Relaxed structures: SrZnOS

In SrZnOS, a fraction x of the Sr atoms was replaced by Ba. Every composition used one cell of 8 atoms with 2 of these sites, and the atoms and the lattice relaxed.

BaZnOS (Cmcm), relaxed in PBEsol:
{"group": "Cmcm", "cell": {"a": 3.912, "b": 12.755, "c": 6.049}, "sites": [["Ba", "4c", 0, 0.1065, 0.25], ["O", "4b", 0, 0.5, 0], ["S", "4c", 0, 0.195, 0.75], ["Zn", "4c", 0, 0.4005, 0.25]]}
